Relaxed structures: Zr2Rh4NiPd

In Zr2Rh4NiPd, every Pd atom was replaced by Fe, Co or Ir. Each began in the structure of Zr2Rh4NiPd, and the atoms and the lattice relaxed within its symmetry.

Zr2Rh4NiPd (Cmmm), relaxed in r2SCAN (VASP):
{"group": "Cmmm", "cell": {"a": 7.642, "b": 7.93, "c": 3.955}, "sites": [["Ni", "2c", 0, 0.5, 0.5], ["Pd", "2d", 0, 0, 0.5], ["Rh", "4f", 0.25, 0.25, 0.5], ["Rh", "4g", 0.2431, 0.5, 0], ["Zr", "4i", 0, 0.2541, 0]]}

Zr2Rh4FeNi (Cmmm), spin-polarized, relaxed in PBEsol (VASP):
{"group": "Cmmm", "cell": {"a": 7.209, "b": 8.041, "c": 4.013}, "sites": [["Fe", "2d", 0, 0, 0.5], ["Ni", "2c", 0, 0.5, 0.5], ["Rh", "4f", 0.25, 0.25, 0.5], ["Rh", "4g", 0.2239, 0, 0], ["Zr", "4i", 0, 0.2771, 0]]}

Zr2Rh4CoNi (Cmmm), relaxed in PBEsol (VASP):
{"group": "Cmmm", "cell": {"a": 7.542, "b": 7.745, "c": 3.873}, "sites": [["Co", "2d", 0, 0, 0.5], ["Ni", "2c", 0, 0.5, 0.5], ["Rh", "4f", 0.25, 0.25, 0.5], ["Rh", "4g", 0.2488, 0, 0], ["Zr", "4i", 0, 0.2477, 0]]}

Zr2Rh4NiIr (Cmmm), relaxed in PBEsol (VASP):
{"group": "Cmmm", "cell": {"a": 7.671, "b": 7.819, "c": 3.902}, "sites": [["Ir", "2d", 0, 0, 0.5], ["Ni", "2c", 0, 0.5, 0.5], ["Rh", "4f", 0.25, 0.25, 0.5], ["Rh", "4g", 0.2475, 0.5, 0], ["Zr", "4i", 0, 0.2511, 0]]}
